Relaxed structures from a DFT study of B on Ti's site in TiO2 (I41/amd)

They can include metastable forms and reference structures, such as a clean host or a free molecule. Learned potentials proposed many of the starting structures, and made any amorphous part.

A periodic cell (BO96Ti47, charge +1), relaxed in r2SCAN:
144
Lattice="0 -7.5551 9.58 0 7.5551 9.58 -11.3326 -7.5551 0" pbc="T T T"
O -3.721 -2.819 0.812
Ti -7.532 -4.725 1.184
O -5.62 -4.722 1.634
O -1.842 -0.833 1.607
O -11.33 -8.593 3.227
O -7.532 -4.735 3.241
O -3.755 -4.729 3.207
O -3.755 -0.944 3.185
Ti -9.457 -4.729 3.398
Ti -9.439 -8.486 3.625
Ti -5.668 -4.729 3.598
Ti -5.66 -0.959 3.589
Ti -1.888 -0.942 3.616
O -9.54 -6.586 3.971
O -5.665 -6.624 4.009
O -5.65 -2.836 4.002
O -1.888 -2.843 4.007
O -1.809 0.954 3.997
O -9.434 -8.497 5.573
O -9.518 -4.731 5.583
O -5.653 -4.728 5.592
O -1.881 -4.738 5.598
O -5.655 -0.954 5.581
O -1.89 -0.947 5.585
O -1.824 2.83 5.574
Ti -9.431 -10.407 5.985
Ti -9.452 -6.577 5.965
Ti -5.697 -6.614 5.982
Ti -9.437 -2.895 5.964
Ti -5.673 -2.846 5.988
Ti -1.895 -2.844 5.996
Ti -5.632 0.929 5.981
Ti -1.87 0.944 5.991
O -11.329 -10.432 6.419
O -11.329 -6.659 6.422
O -7.572 -6.592 6.391
O -3.797 -6.618 6.389
O -7.569 -2.87 6.398
O -3.778 -2.838 6.394
O -3.752 0.965 6.391
O 0 4.746 6.438
O -9.438 -10.406 7.98
O -1.896 -6.65 7.956
O -9.453 -6.628 7.982
O -5.676 -6.614 7.98
O -9.459 -2.822 7.994
O -5.678 -2.829 7.97
O -1.891 -2.842 7.981
O -5.648 0.931 7.967
O -1.871 0.923 7.988
O -1.87 4.75 8.009
Ti -11.325 -10.387 8.391
Ti -7.546 -10.399 8.382
Ti -11.321 -6.65 8.389
Ti -7.566 -6.621 8.391
Ti -3.797 -6.605 8.387
Ti -11.321 -2.888 8.379
Ti -7.558 -2.838 8.391
Ti -3.787 -2.815 8.376
Ti -7.533 0.941 8.385
Ti -3.767 0.955 8.392
O -11.307 -12.376 8.683
O -11.31 -8.58 8.842
O -7.565 -8.503 8.78
O -3.786 -8.492 8.8
O -11.328 -4.759 8.814
O -7.564 -4.727 8.8
O -3.773 -4.717 8.781
O -7.554 -0.957 8.79
O -3.762 -0.934 8.781
O -3.764 2.841 8.801
O -11.329 -0.881 8.973
O -0.104 -5.422 10.002
O -3.906 -2.811 10.345
O -7.469 -10.385 10.351
O -7.576 -6.625 10.375
O -3.756 -6.588 10.371
O -0.132 -3.035 10.391
O -11.322 -2.933 10.429
O -7.606 -2.834 10.386
O -0.011 0.848 10.396
O -7.498 0.934 10.35
O -3.769 0.943 10.372
Ti -7.545 -8.518 10.769
Ti -3.762 -8.478 10.78
Ti -7.568 -4.73 10.779
Ti -3.819 -4.696 10.755
Ti -0.026 -1.059 10.826
Ti -7.571 -0.936 10.773
Ti -3.811 -0.943 10.772
Ti -0.003 2.68 10.83
Ti -3.772 2.836 10.794
Ti -11.326 -1.208 10.865
B -0.531 -4.31 10.996
O -9.29 -12.261 11.166
O -9.455 -8.606 11.173
O -5.646 -8.478 11.182
O -9.45 -4.772 11.199
O -5.685 -4.726 11.188
O -1.969 -4.457 11.165
O -1.909 -1.018 11.188
O -5.689 -0.935 11.193
O -9.481 -0.826 11.18
O -1.873 2.794 11.201
O -0.087 -4.619 12.37
O -7.549 -8.528 12.755
O -11.327 -4.769 12.787
O -3.77 -4.777 12.763
O -7.553 -4.729 12.776
O -7.577 -0.951 12.767
O -3.793 -0.951 12.764
O -0.012 -0.971 12.767
Ti -9.432 -8.542 13.16
Ti -9.433 -4.734 13.191
Ti -5.672 -4.735 13.18
Ti -1.909 -4.718 13.164
Ti -5.68 -0.955 13.18
Ti -1.918 -0.961 13.178
Ti -1.897 2.827 13.191
O -9.488 -10.425 13.559
O -9.426 -6.639 13.568
O -5.667 -6.625 13.578
O -9.44 -2.848 13.58
O -5.652 -2.844 13.58
O -1.895 -2.84 13.605
O -1.901 0.923 13.582
O -9.42 -8.535 15.139
O -9.443 -4.746 15.169
O -5.66 -4.733 15.16
O -5.677 -0.957 15.167
O -1.914 -0.96 15.166
Ti -9.37 -6.658 15.533
Ti -5.659 -2.845 15.57
Ti -1.893 -2.839 15.581
Ti -1.953 0.927 15.552
O -11.328 -6.691 15.938
O -7.53 -6.626 15.958
O -3.763 -2.863 15.992
O -7.548 -2.85 15.97
O -9.427 -6.664 17.532
O -5.653 -2.826 17.556
Ti -11.326 -6.708 17.788
Ti -3.778 -2.828 17.983
O -7.538 -4.732 18.343

A periodic cell (BO96Ti47, charge +3), relaxed in r2SCAN:
144
Lattice="0 -7.5551 9.58 0 7.5551 9.58 -11.3326 -7.5551 0" pbc="T T T"
O -3.718 -2.839 0.801
Ti -7.541 -4.705 1.19
O -5.677 -4.7 1.603
O -1.843 -0.808 1.589
O -7.577 -4.761 3.184
O -3.785 -4.723 3.191
O -0.002 -1.08 3.219
O -3.747 -0.951 3.174
Ti -9.442 -8.495 3.615
Ti -5.643 -4.717 3.601
Ti -5.642 -0.944 3.594
Ti -1.892 -0.928 3.61
Ti -9.375 -4.718 3.671
O -9.557 -6.592 4
O -5.689 -6.614 3.983
O -5.675 -2.829 4.001
O -1.893 -2.84 4.013
O -1.749 0.961 3.983
O -1.836 2.837 5.516
O -9.475 -8.5 5.59
O -9.495 -4.711 5.6
O -5.697 -4.717 5.575
O -1.896 -4.734 5.593
O -5.674 -0.935 5.579
O -1.913 -0.936 5.58
Ti -9.472 -10.399 6.009
Ti -9.482 -6.622 6.004
Ti -5.741 -6.614 5.956
Ti -9.44 -2.797 6.005
Ti -5.681 -2.83 5.992
Ti -1.905 -2.84 5.995
Ti -1.903 0.949 5.981
O -3.841 -6.619 6.343
O -7.606 -6.593 6.383
O -7.569 -2.833 6.413
O -3.784 -2.831 6.395
O -0.025 0.927 6.425
O -3.777 0.987 6.388
O -0.016 4.743 6.418
O -0.02 -2.856 6.471
O -1.95 -6.705 7.918
O -5.711 -6.638 7.949
O -9.491 -10.526 8.023
O -9.479 -6.647 7.989
O -1.891 -2.873 8.004
O -9.475 -2.8 8.002
O -5.683 -2.829 7.986
O -5.677 0.938 7.97
O -1.9 0.919 7.981
O -1.892 4.737 7.981
Ti -7.575 -10.391 8.392
Ti -3.837 -6.658 8.352
Ti -7.583 -6.617 8.391
Ti -7.562 -2.827 8.395
Ti -3.785 -2.829 8.376
Ti -3.798 0.938 8.395
Ti -0.03 0.921 8.379
Ti -7.565 0.954 8.392
Ti -0.019 4.652 8.351
Ti -0.024 -2.812 8.451
O -3.795 -4.748 8.733
O -7.602 -8.509 8.788
O -3.809 -8.528 8.775
O -7.591 -4.719 8.789
O -0.024 -1.03 8.847
O -7.592 -0.927 8.791
O -3.789 -0.949 8.782
O -3.791 2.824 8.801
O -0.017 2.802 8.797
O -0.363 -4.934 9.036
O -0.009 6.696 8.951
O -3.864 -6.64 10.319
O -7.55 -10.38 10.38
O -11.329 -6.675 10.384
O -7.534 -6.611 10.364
O -0.492 -5.283 10.413
O -3.753 -2.856 10.354
O -7.612 -2.825 10.384
O -3.78 0.933 10.376
O -7.584 0.963 10.381
O -0.007 4.624 10.408
O -11.176 -10.502 10.499
Ti -3.887 -4.751 10.673
Ti -7.528 -8.495 10.78
Ti -3.765 -8.507 10.767
Ti -7.594 -4.72 10.765
Ti -3.79 -0.958 10.769
Ti -7.577 -0.929 10.772
Ti -0.015 2.702 10.838
Ti -3.781 2.826 10.779
Ti -11.308 -8.534 10.876
Ti -0.005 6.339 10.866
O -1.805 -4.966 11.027
O -5.671 -4.709 11.148
O -9.498 -12.153 11.183
O -9.421 -8.494 11.215
O -5.647 -8.531 11.186
O -9.447 -4.763 11.199
O -5.687 -0.96 11.165
O -1.877 -1.003 11.181
O -9.5 -0.824 11.182
O -1.888 2.788 11.199
B -10.802 -11.633 11.255
O -11.278 -11.917 12.579
O -3.644 -4.729 12.618
O -3.793 -0.924 12.747
O -11.321 -8.524 12.795
O -7.523 -8.45 12.775
O -11.326 -4.749 12.782
O -7.516 -4.722 12.764
O -7.581 -0.947 12.758
Ti -1.811 -4.707 13.138
Ti -9.392 -8.49 13.193
Ti -9.415 -4.708 13.182
Ti -5.635 -4.718 13.158
Ti -5.674 -0.951 13.156
Ti -1.917 -0.962 13.159
Ti -1.89 2.838 13.186
O -9.349 -10.361 13.615
O -9.414 -6.598 13.595
O -5.582 -6.596 13.565
O -9.423 -2.835 13.591
O -5.61 -2.843 13.56
O -1.938 -2.834 13.567
O -1.911 0.934 13.56
O -5.694 -4.717 15.131
O -5.717 -0.957 15.143
O -1.928 -0.962 15.145
O -9.449 -8.48 15.191
O -9.481 -4.715 15.164
Ti -2.012 0.93 15.514
Ti -9.396 -6.591 15.553
Ti -5.653 -6.605 15.561
Ti -5.696 -2.832 15.568
Ti -1.929 -2.826 15.559
O -0.031 0.878 15.923
O -7.563 -6.6 15.979
O -3.793 -2.871 15.976
O -7.591 -2.827 15.992
O -9.494 -6.517 17.569
O -5.685 -2.841 17.551
Ti -0.055 0.818 17.744
Ti -3.802 -2.85 17.965
O -7.529 -4.723 18.386

A periodic cell (BO96Ti47, atomic moments summing to 0.8 μB), relaxed in r2SCAN:
144
Lattice="0 -7.5551 9.58 0 7.5551 9.58 -11.3326 -7.5551 0" pbc="T T T"
O -3.806 -2.843 0.765
Ti -7.469 -4.713 1.115
O -5.641 -4.73 1.602
O -1.914 -1.019 1.616
O -7.566 -4.742 3.149
O -3.772 -4.722 3.184
O -0.01 -1.025 3.202
O -3.782 -0.912 3.2
Ti -9.376 -4.703 3.503
Ti -9.46 -8.496 3.588
Ti -5.621 -4.726 3.599
Ti -1.896 -0.951 3.598
Ti -5.664 -0.942 3.603
O -9.574 -6.579 3.915
O -1.785 0.964 3.925
O -5.656 -6.607 3.994
O -5.673 -2.84 3.996
O -1.904 -2.847 4.03
O -9.445 -4.718 5.489
O -1.881 2.82 5.534
O -9.435 -8.471 5.567
O -5.606 -4.725 5.578
O -1.866 -4.732 5.593
O -5.662 -0.951 5.588
O -1.888 -0.935 5.571
Ti -1.883 0.983 5.945
Ti -9.447 -10.377 6.004
Ti -9.45 -6.589 5.962
Ti -5.641 -6.617 5.999
Ti -9.452 -2.835 5.965
Ti -5.663 -2.832 5.992
Ti -1.876 -2.835 5.997
Ti -5.686 0.943 6.005
O -11.329 -6.602 6.376
O -7.551 -6.569 6.363
O -3.741 -6.641 6.421
O -11.324 -2.855 6.364
O -7.552 -2.871 6.369
O -3.753 -2.818 6.411
O -3.782 0.964 6.368
O -11.33 -10.388 6.475
O -9.449 -6.634 7.939
O -9.446 -2.839 7.943
O -1.881 0.929 7.939
O -1.878 4.69 7.934
O -9.438 -10.44 8.006
O -5.668 -6.643 7.962
O -1.849 -6.473 8.048
O -1.867 -2.962 8.038
O -5.676 -2.799 7.963
O -5.661 0.9 7.982
Ti -7.55 -10.355 8.368
Ti -7.552 -6.6 8.356
Ti -3.748 -6.611 8.385
Ti -7.558 -2.835 8.37
Ti -3.773 -2.835 8.387
Ti -7.579 0.932 8.379
Ti -3.773 0.93 8.357
Ti -0.009 0.94 8.363
Ti -0.003 4.741 8.368
Ti 0.001 -2.864 8.468
Ti -0.005 -6.56 8.643
O -7.579 -8.485 8.776
O -3.703 -8.503 8.776
O -11.324 -4.755 8.755
O -7.571 -4.718 8.776
O -3.879 -4.725 8.773
O -3.719 -0.951 8.773
O -0.026 -1.006 8.839
O -7.592 -0.943 8.788
O -3.763 2.825 8.771
O -0.008 6.609 8.767
O -11.177 -12.208 9.333
O -7.529 -6.599 10.346
O -0.012 4.672 10.32
O -7.505 -10.358 10.351
O -3.843 -6.635 10.362
O -7.542 -2.836 10.355
O -3.881 -2.818 10.357
O -7.59 0.946 10.377
O -3.773 0.937 10.353
O -0.01 0.94 10.351
O -11.074 -10.355 10.547
O -0.002 -6.753 10.471
B -10.741 -11.752 10.698
Ti -3.855 -4.727 10.736
Ti -3.746 2.828 10.747
Ti -11.315 -8.463 10.823
Ti -7.545 -8.484 10.776
Ti -3.781 -8.504 10.771
Ti -7.582 -4.724 10.774
Ti -7.567 -0.949 10.78
Ti -3.776 -0.95 10.774
Ti -0.001 2.826 10.759
Ti -0.013 6.571 10.809
O -9.376 -12.119 11.031
O -2.093 -4.705 11.137
O -5.666 -8.502 11.199
O -9.413 -8.389 11.207
O -9.463 -4.735 11.194
O -5.736 -4.729 11.239
O -9.438 -1.029 11.197
O -1.883 -0.989 11.177
O -5.676 -0.916 11.188
O -1.892 2.824 11.185
O -11.272 -12.163 12.131
O -7.554 -8.517 12.779
O -11.328 -8.431 12.779
O -7.608 -4.712 12.786
O -3.84 -4.737 12.837
O -3.773 -0.973 12.763
O -7.565 -0.915 12.778
O -0.017 2.836 12.76
Ti -1.991 -4.741 12.958
Ti -9.428 -8.466 13.183
Ti -9.47 -4.717 13.199
Ti -5.735 -4.723 13.198
Ti -1.888 -0.964 13.178
Ti -5.675 -0.938 13.168
Ti -1.883 2.816 13.196
O -9.532 -10.388 13.521
O -1.779 -2.879 13.503
O -9.461 -6.595 13.625
O -5.721 -6.612 13.598
O -9.463 -2.834 13.61
O -5.701 -2.829 13.584
O -1.895 0.937 13.6
O -1.887 -0.977 15.142
O -9.427 -8.509 15.167
O -9.46 -4.711 15.195
O -5.726 -4.721 15.194
O -5.654 -0.936 15.157
Ti -1.869 -2.897 15.524
Ti -9.503 -6.602 15.618
Ti -5.653 -2.829 15.566
Ti -1.837 0.923 15.591
O -3.771 -2.858 15.939
O -7.583 -6.633 16.008
O -7.564 -2.794 15.978
O -0.003 0.936 16.021
O -5.646 -2.787 17.542
O -9.475 -6.52 17.622
Ti -3.762 -2.832 17.94
O -7.458 -4.714 18.345

A periodic cell (BO96Ti47, charge +2, atomic moments summing to 0.9 μB), relaxed in r2SCAN:
144
Lattice="0 -7.5551 9.58 0 7.5551 9.58 -11.3326 -7.5551 0" pbc="T T T"
O -3.722 -2.824 0.81
Ti -7.553 -4.744 1.181
O -5.633 -4.728 1.63
O -1.83 -0.83 1.597
O -11.331 -8.636 3.222
O -7.546 -4.713 3.226
O -3.765 -4.731 3.206
O -3.748 -0.938 3.177
Ti -9.445 -4.738 3.405
Ti -9.442 -8.482 3.616
Ti -5.668 -4.728 3.594
Ti -5.652 -0.96 3.586
Ti -1.887 -0.94 3.609
O -9.568 -6.587 3.966
O -5.689 -6.621 4.004
O -5.644 -2.836 4
O -1.903 -2.843 4.011
O -1.775 0.953 3.989
O -9.426 -8.49 5.564
O -9.512 -4.734 5.576
O -5.647 -4.728 5.589
O -1.852 -4.735 5.595
O -5.653 -0.956 5.577
O -1.904 -0.947 5.582
O -1.852 2.828 5.583
Ti -9.435 -10.405 5.98
Ti -9.447 -6.578 5.965
Ti -5.703 -6.612 5.977
Ti -9.429 -2.902 5.958
Ti -5.67 -2.847 5.986
Ti -1.901 -2.845 5.99
Ti -5.629 0.925 5.971
Ti -1.878 0.934 6.003
O -11.33 -6.654 6.42
O -7.571 -6.589 6.388
O -3.797 -6.609 6.387
O -7.56 -2.878 6.396
O -3.769 -2.837 6.402
O -0.003 -2.805 6.431
O -3.757 0.963 6.386
O -0.007 4.747 6.421
O -1.878 -6.619 7.943
O -9.467 -10.468 8.002
O -9.451 -6.624 7.979
O -5.673 -6.632 7.978
O -1.876 -2.911 8.001
O -9.458 -2.849 7.981
O -5.674 -2.828 7.974
O -5.651 0.912 7.963
O -1.876 0.927 7.981
O -1.881 4.733 8
Ti -7.56 -10.412 8.391
Ti -11.317 -6.618 8.368
Ti -7.561 -6.628 8.392
Ti -3.793 -6.61 8.382
Ti -11.326 -2.908 8.352
Ti -7.561 -2.845 8.386
Ti -3.792 -2.824 8.383
Ti -0.005 -2.751 8.378
Ti -7.528 0.932 8.38
Ti -3.772 0.947 8.393
O -11.297 -12.433 8.664
O -11.316 -8.546 8.837
O -7.587 -8.516 8.779
O -3.772 -8.492 8.794
O -7.556 -4.736 8.798
O -3.793 -4.725 8.784
O -7.576 -0.965 8.778
O -3.744 -0.944 8.778
O -3.78 2.835 8.8
O -0.004 2.797 8.809
O -11.331 -0.94 8.938
O -0.025 -5.494 9.844
O -7.47 0.919 10.34
O -7.51 -10.4 10.36
O -7.563 -6.632 10.371
O -3.742 -6.59 10.37
O -0.122 -2.988 10.427
O -11.318 -2.944 10.427
O -7.61 -2.842 10.381
O -3.872 -2.821 10.354
O -3.78 0.937 10.368
O -0.009 0.868 10.396
Ti -7.541 -8.523 10.766
Ti -3.758 -8.483 10.773
Ti -7.573 -4.736 10.769
Ti -3.831 -4.702 10.755
Ti -7.572 -0.948 10.764
Ti -3.811 -0.944 10.772
Ti -0.009 2.697 10.848
Ti -3.787 2.833 10.788
Ti -11.322 -1.224 10.864
Ti -0.016 -0.983 10.865
O -9.333 -12.382 11.163
O -9.452 -8.584 11.174
O -5.642 -8.49 11.174
O -9.448 -4.777 11.199
O -5.677 -4.718 11.181
O -1.922 -4.475 11.154
B -0.601 -4.032 11.215
O -5.692 -0.96 11.187
O -1.909 -1.004 11.195
O -9.491 -0.814 11.166
O -1.882 2.791 11.201
O -0.093 -4.452 12.457
O -7.539 -8.528 12.75
O -11.328 -4.767 12.788
O -3.769 -4.789 12.755
O -7.553 -4.728 12.773
O -7.584 -0.951 12.757
O -0.012 -0.972 12.783
O -3.805 -0.931 12.76
Ti -9.412 -8.557 13.166
Ti -9.434 -4.729 13.189
Ti -5.691 -4.731 13.186
Ti -1.949 -4.729 13.221
Ti -5.69 -0.954 13.175
Ti -1.939 -0.959 13.179
Ti -1.907 2.83 13.18
O -9.454 -10.425 13.552
O -9.408 -6.637 13.559
O -5.662 -6.625 13.573
O -9.432 -2.848 13.585
O -5.653 -2.843 13.578
O -1.954 -2.835 13.606
O -1.915 0.928 13.573
O -9.393 -8.544 15.136
O -9.474 -4.742 15.169
O -5.669 -4.73 15.155
O -5.683 -0.956 15.163
O -1.941 -0.956 15.168
Ti -9.353 -6.664 15.499
Ti -1.967 0.943 15.533
Ti -5.674 -2.84 15.573
Ti -1.917 -2.817 15.585
O -11.325 -6.765 15.864
O -7.53 -6.62 15.949
O -3.783 -2.862 15.994
O -7.569 -2.846 15.978
O -9.439 -6.655 17.52
O -5.67 -2.827 17.562
Ti -11.311 -6.829 17.696
Ti -3.789 -2.834 17.982
O -7.548 -4.745 18.343

A periodic cell (BO96Ti47, charge +3), relaxed in r2SCAN:
144
Lattice="0 -7.5551 9.58 0 7.5551 9.58 -11.3326 -7.5551 0" pbc="T T T"
O -3.696 -2.812 0.783
Ti -7.297 -4.722 1.119
O -5.581 -4.705 1.56
O -1.854 -0.868 1.609
O -7.683 -4.727 2.995
O -11.303 -8.545 3.243
O -3.769 -4.72 3.19
O -3.775 -0.956 3.172
Ti -9.385 -8.542 3.622
Ti -5.6 -4.727 3.612
Ti -1.893 -0.924 3.584
Ti -9.379 -4.769 3.797
O -1.829 0.964 3.939
O -5.699 -6.605 3.98
O -5.724 -2.844 3.968
O -1.884 -2.83 3.983
O -9.378 -6.665 4.062
O -5.695 -4.722 5.544
O -1.815 2.839 5.477
O -9.441 -8.549 5.634
O -9.411 -4.736 5.634
O -1.884 -4.718 5.587
O -5.67 -0.944 5.557
O -1.909 -0.917 5.56
Ti -9.412 -10.446 5.98
Ti -9.429 -6.71 6.034
Ti -5.684 -6.628 5.978
Ti -9.449 -2.773 6.016
Ti -5.699 -2.814 5.969
Ti -1.932 -2.813 5.961
Ti -5.656 0.937 5.981
Ti -1.881 0.961 5.954
O -3.803 -2.841 6.35
O -11.323 -6.613 6.388
O -7.549 -6.648 6.404
O -3.789 -6.599 6.377
O -11.328 -2.846 6.423
O -7.575 -2.824 6.396
O -0.002 -2.836 6.365
O -3.769 0.988 6.361
O -1.911 -2.736 7.928
O -1.881 0.968 7.945
O -9.456 -10.503 7.985
O -9.441 -6.6 7.996
O -5.67 -6.582 7.97
O -1.914 -6.637 7.976
O -5.679 -2.81 7.953
O -9.456 -2.741 8.005
O -5.663 0.958 7.952
O -1.868 4.811 7.964
Ti -11.319 -10.284 8.267
Ti -3.791 -2.781 8.344
Ti -7.538 -10.384 8.363
Ti -7.547 -6.608 8.396
Ti -3.794 -6.6 8.384
Ti -0.047 -6.536 8.369
Ti -7.551 -2.819 8.396
Ti -7.577 0.949 8.364
Ti -3.783 0.972 8.355
Ti -0.01 0.998 8.353
Ti -0.005 4.768 8.392
O -11.282 -8.492 8.77
O -7.562 -8.513 8.786
O -3.806 -8.481 8.786
O -11.325 -4.679 8.783
O -7.567 -4.711 8.785
O -3.753 -4.691 8.756
O -7.548 -0.917 8.8
O -3.794 -0.908 8.761
O -3.739 2.861 8.779
O -0.004 6.766 8.944
O -0.348 -4.663 8.983
B -0.782 -4.099 10.195
O -0.199 -2.858 10.341
O -3.783 -2.796 10.334
O -3.748 0.972 10.344
O -7.653 -10.428 10.367
O -11.329 -6.609 10.352
O -7.544 -6.618 10.372
O -3.758 -6.584 10.362
O -11.32 -2.844 10.39
O -7.519 -2.823 10.369
O -7.671 0.983 10.375
O -11.107 -14.086 10.642
Ti -3.808 -4.684 10.704
Ti -3.644 2.849 10.74
Ti -7.564 -8.516 10.768
Ti -3.763 -8.48 10.773
Ti -11.28 -4.757 10.788
Ti -7.532 -4.717 10.759
Ti -7.534 -0.928 10.779
Ti -3.776 -0.911 10.753
Ti -0.02 -0.925 10.774
Ti -11.291 -1.068 10.894
O -1.773 -4.588 11.008
O -10.457 -13.079 11.224
O -9.465 -8.548 11.165
O -5.666 -8.537 11.158
O -9.414 -4.725 11.181
O -5.634 -4.706 11.161
O -9.406 -1.003 11.232
O -5.658 -0.876 11.174
O -1.891 -0.897 11.166
O -1.841 2.826 11.198
O -11.15 -12.396 12.608
O -11.328 -8.465 12.734
O -7.566 -8.489 12.748
O -3.668 -4.725 12.681
O -11.3 -4.725 12.766
O -7.509 -4.74 12.755
O -7.519 -0.982 12.78
O -3.76 -0.957 12.753
Ti -5.668 -8.501 13.142
Ti -1.84 -4.717 13.076
Ti -9.449 -8.516 13.152
Ti -9.405 -4.756 13.168
Ti -5.64 -4.734 13.162
Ti -5.638 -0.957 13.172
Ti -1.886 -0.941 13.156
Ti -1.846 2.841 13.207
O -1.761 -2.846 13.523
O -9.475 -10.402 13.602
O -9.432 -6.626 13.583
O -5.617 -6.612 13.552
O -9.388 -2.869 13.596
O -5.599 -2.851 13.566
O -1.872 0.946 13.586
O -5.692 -4.733 15.138
O -1.899 -0.96 15.138
O -9.493 -8.493 15.169
O -9.449 -4.753 15.155
O -5.639 -0.954 15.151
Ti -1.872 -2.842 15.539
Ti -9.443 -6.613 15.58
Ti -5.635 -2.851 15.559
Ti -1.933 0.93 15.559
O -7.577 -6.656 15.976
O -3.749 -2.895 15.957
O -7.543 -2.844 15.973
O -0.019 0.963 16.041
O -5.646 -2.805 17.545
O -9.475 -6.461 17.586
Ti -3.762 -2.801 17.957
O -7.444 -4.719 18.33

A periodic cell (BO48Ti23, charge +3), relaxed in r2SCAN:
72
Lattice="0 0 9.58 -7.5551 7.5551 0 -9.4438 -1.8888 4.79" pbc="T T T"
Ti -3.96 2.824 1.137
Ti -7.505 6.383 1.261
O -9.4 6.986 1.544
O -5.721 2.895 1.566
O -3.72 2.863 3.048
O -11.289 6.561 3.127
O -7.548 2.775 3.169
O -7.587 6.493 3.194
Ti -5.654 -0.967 3.581
Ti -5.638 2.828 3.593
Ti -9.48 2.894 3.561
Ti -9.456 6.665 3.66
O -5.604 0.938 3.952
O -1.904 0.927 4.041
O -13.169 4.708 4.005
O -9.49 4.675 4.017
O -5.618 4.714 3.995
O -9.218 0.858 4.334
B -8.691 1.478 5.482
O -5.681 -0.96 5.557
O -9.229 2.743 5.594
O -13.143 2.802 5.585
O -5.675 2.825 5.558
O -9.422 6.583 5.605
O -10.625 -0.706 5.937
Ti -5.65 0.92 5.952
Ti -1.922 0.949 6.031
Ti -13.179 4.71 5.986
Ti -9.415 4.718 6.017
Ti -5.652 4.716 5.972
O -3.805 0.906 6.348
O -7.693 0.96 6.265
O -11.322 0.255 6.409
O -15.116 4.733 6.379
O -11.294 4.656 6.389
O -7.529 4.725 6.411
O -5.747 0.908 7.871
O -1.917 1.049 7.96
O -13.213 4.758 7.962
O -9.418 4.774 7.975
O -5.672 4.796 8.003
O -9.512 1.027 8.147
Ti -7.725 0.895 8.316
Ti -3.885 0.95 8.338
Ti -7.531 4.637 8.36
Ti -15.091 4.714 8.375
Ti -11.316 4.741 8.381
Ti -11.291 0.963 8.502
O -7.624 -0.959 8.748
O -3.863 2.828 8.742
O -7.534 2.84 8.758
O -11.393 2.859 8.82
O -11.321 6.622 8.754
O -7.533 6.856 9.006
O -7.548 0.912 10.319
O -3.968 0.938 10.315
O -15.14 4.718 10.348
O -11.38 0.944 10.399
O -7.663 4.674 10.384
O -11.198 4.753 10.385
Ti -11.364 6.653 10.739
Ti -7.515 -0.988 10.758
Ti -7.613 2.705 10.781
Ti -11.364 2.885 10.775
O -5.656 -1.005 11.15
O -9.444 -0.92 11.204
O -9.459 2.777 11.196
O -13.219 2.893 11.195
O -7.526 -0.94 12.731
O -11.32 2.723 12.786
Ti -9.45 -0.887 13.076
Ti -13.223 2.835 13.179
